Relaxed structures: La2Ir3CuAl4

In La2Ir3CuAl4, every Al atom was replaced by Zn, Ga, In or Tl. Each began in the structure of La2Ir3CuAl4, and the atoms and the lattice relaxed within its symmetry.

La2Ir3CuAl4 (P-4m2), relaxed in PBEsol (our DFT code):
{"group": "P-4m2", "cell": {"a": 4.194, "c": 10.493}, "sites": [["Al", "1c", 0.5, 0.5, 0.5], ["Al", "1d", 0, 0, 0.5], ["Al", "2g", 0, 0.5, 0.8782], ["Cu", "1b", 0.5, 0.5, 0], ["Ir", "1a", 0, 0, 0], ["Ir", "2g", 0, 0.5, 0.6365], ["La", "2g", 0, 0.5, 0.2483]]}

La2Ir3CuAl4 (P-4m2), relaxed in optPBE-vdW (VASP):
{"group": "P-4m2", "cell": {"a": 4.274, "c": 10.542}, "sites": [["Al", "1c", 0.5, 0.5, 0.5], ["Al", "1d", 0, 0, 0.5], ["Al", "2g", 0, 0.5, 0.8784], ["Cu", "1b", 0.5, 0.5, 0], ["Ir", "1a", 0, 0, 0], ["Ir", "2g", 0, 0.5, 0.6353], ["La", "2g", 0, 0.5, 0.2478]]}

La2Ir3CuAl4 (P-4m2), relaxed in HSE06 (our DFT code):
{"group": "P-4m2", "cell": {"a": 4.234, "c": 10.483}, "sites": [["Al", "1c", 0.5, 0.5, 0.5], ["Al", "1d", 0, 0, 0.5], ["Al", "2g", 0, 0.5, 0.8789], ["Cu", "1b", 0.5, 0.5, 0], ["Ir", "1a", 0, 0, 0], ["Ir", "2g", 0, 0.5, 0.6348], ["La", "2g", 0, 0.5, 0.2493]]}

La2Ir3CuZn4 (P-4m2), relaxed in PBEsol (our DFT code):
{"group": "P-4m2", "cell": {"a": 4.006, "c": 11.178}, "sites": [["Cu", "1b", 0.5, 0.5, 0], ["Ir", "1a", 0, 0, 0], ["Ir", "2g", 0, 0.5, 0.6447], ["La", "2g", 0, 0.5, 0.2563], ["Zn", "1c", 0.5, 0.5, 0.5], ["Zn", "1d", 0, 0, 0.5], ["Zn", "2g", 0, 0.5, 0.8701]]}

La2Ir3CuZn4 (P-4m2), relaxed in optPBE-vdW (VASP):
{"group": "P-4m2", "cell": {"a": 4.106, "c": 11.309}, "sites": [["Cu", "1b", 0.5, 0.5, 0], ["Ir", "1a", 0, 0, 0], ["Ir", "2g", 0, 0.5, 0.6448], ["La", "2g", 0, 0.5, 0.2559], ["Zn", "1c", 0.5, 0.5, 0.5], ["Zn", "1d", 0, 0, 0.5], ["Zn", "2g", 0, 0.5, 0.8707]]}

La2Ir3CuGa4 (P-4m2), relaxed in PBEsol (our DFT code):
{"group": "P-4m2", "cell": {"a": 4.196, "c": 10.468}, "sites": [["Cu", "1b", 0.5, 0.5, 0], ["Ga", "1c", 0.5, 0.5, 0.5], ["Ga", "1d", 0, 0, 0.5], ["Ga", "2g", 0, 0.5, 0.8753], ["Ir", "1a", 0, 0, 0], ["Ir", "2g", 0, 0.5, 0.6357], ["La", "2g", 0, 0.5, 0.2503]]}

La2Ir3CuGa4 (P-4m2), relaxed in optPBE-vdW (VASP):
{"group": "P-4m2", "cell": {"a": 4.284, "c": 10.578}, "sites": [["Cu", "1b", 0.5, 0.5, 0], ["Ga", "1c", 0.5, 0.5, 0.5], ["Ga", "1d", 0, 0, 0.5], ["Ga", "2g", 0, 0.5, 0.8755], ["Ir", "1a", 0, 0, 0], ["Ir", "2g", 0, 0.5, 0.6352], ["La", "2g", 0, 0.5, 0.2499]]}

La2Ir3CuIn4 (P-4m2), unstable to distortion according to a learned potential, relaxed in PBEsol (our DFT code):
{"group": "P-4m2", "cell": {"a": 4.187, "c": 12.17}, "sites": [["Cu", "1b", 0.5, 0.5, 0], ["In", "1c", 0.5, 0.5, 0.5], ["In", "1d", 0, 0, 0.5], ["In", "2g", 0, 0.5, 0.8694], ["Ir", "1a", 0, 0, 0], ["Ir", "2g", 0, 0.5, 0.6494], ["La", "2g", 0, 0.5, 0.2663]]}

La2Ir3CuIn4 (P-4m2), unstable to distortion according to a learned potential, relaxed in optPBE-vdW (VASP):
{"group": "P-4m2", "cell": {"a": 4.293, "c": 12.251}, "sites": [["Cu", "1b", 0.5, 0.5, 0], ["In", "1c", 0.5, 0.5, 0.5], ["In", "1d", 0, 0, 0.5], ["In", "2g", 0, 0.5, 0.8704], ["Ir", "1a", 0, 0, 0], ["Ir", "2g", 0, 0.5, 0.649], ["La", "2g", 0, 0.5, 0.2652]]}

La2Ir3CuTl4 (P-4m2), unstable to distortion according to a learned potential, relaxed in PBEsol (our DFT code):
{"group": "P-4m2", "cell": {"a": 4.131, "c": 13.027}, "sites": [["Cu", "1b", 0.5, 0.5, 0], ["Ir", "1a", 0, 0, 0], ["Ir", "2g", 0, 0.5, 0.6621], ["La", "2g", 0, 0.5, 0.2782], ["Tl", "1c", 0.5, 0.5, 0.5], ["Tl", "1d", 0, 0, 0.5], ["Tl", "2g", 0, 0.5, 0.8678]]}

La2Ir3CuTl4 (P-4m2), unstable to distortion according to a learned potential, relaxed in optPBE-vdW (VASP):
{"group": "P-4m2", "cell": {"a": 4.207, "c": 13.442}, "sites": [["Cu", "1b", 0.5, 0.5, 0], ["Ir", "1a", 0, 0, 0], ["Ir", "2g", 0, 0.5, 0.666], ["La", "2g", 0, 0.5, 0.2791], ["Tl", "1c", 0.5, 0.5, 0.5], ["Tl", "1d", 0, 0, 0.5], ["Tl", "2g", 0, 0.5, 0.8686]]}

La2Ir3CuTl4 (P-4m2), unstable to distortion according to a learned potential, relaxed in HSE06 (our DFT code):
{"group": "P-4m2", "cell": {"a": 4.179, "c": 13.031}, "sites": [["Cu", "1b", 0.5, 0.5, 0], ["Ir", "1a", 0, 0, 0], ["Ir", "2g", 0, 0.5, 0.662], ["La", "2g", 0, 0.5, 0.2784], ["Tl", "1c", 0.5, 0.5, 0.5], ["Tl", "1d", 0, 0, 0.5], ["Tl", "2g", 0, 0.5, 0.8682]]}

La2Ir3CuZn4 (P-4m2), held on the lattice of La2Ir3CuAl4, relaxed in r2SCAN (our DFT code):
{"group": "P-4m2", "cell": {"a": 4.233, "c": 10.517}, "sites": [["Cu", "1b", 0.5, 0.5, 0], ["Ir", "1a", 0, 0, 0], ["Ir", "2g", 0, 0.5, 0.638], ["La", "2g", 0, 0.5, 0.2496], ["Zn", "1c", 0.5, 0.5, 0.5], ["Zn", "1d", 0, 0, 0.5], ["Zn", "2g", 0, 0.5, 0.8757]]}

La2Ir3CuZn4 (P-4m2), held on the lattice of La2Ir3CuAl4, relaxed in PBEsol (our DFT code):
{"group": "P-4m2", "cell": {"a": 4.194, "c": 10.493}, "sites": [["Cu", "1b", 0.5, 0.5, 0], ["Ir", "1a", 0, 0, 0], ["Ir", "2g", 0, 0.5, 0.6388], ["La", "2g", 0, 0.5, 0.2498], ["Zn", "1c", 0.5, 0.5, 0.5], ["Zn", "1d", 0, 0, 0.5], ["Zn", "2g", 0, 0.5, 0.8747]]}

La2Ir3CuZn4 (P-4m2), held on the lattice of La2Ir3CuAl4, relaxed in optPBE-vdW (VASP):
{"group": "P-4m2", "cell": {"a": 4.274, "c": 10.543}, "sites": [["Cu", "1b", 0.5, 0.5, 0], ["Ir", "1a", 0, 0, 0], ["Ir", "2g", 0, 0.5, 0.6389], ["La", "2g", 0, 0.5, 0.2491], ["Zn", "1c", 0.5, 0.5, 0.5], ["Zn", "1d", 0, 0, 0.5], ["Zn", "2g", 0, 0.5, 0.8753]]}
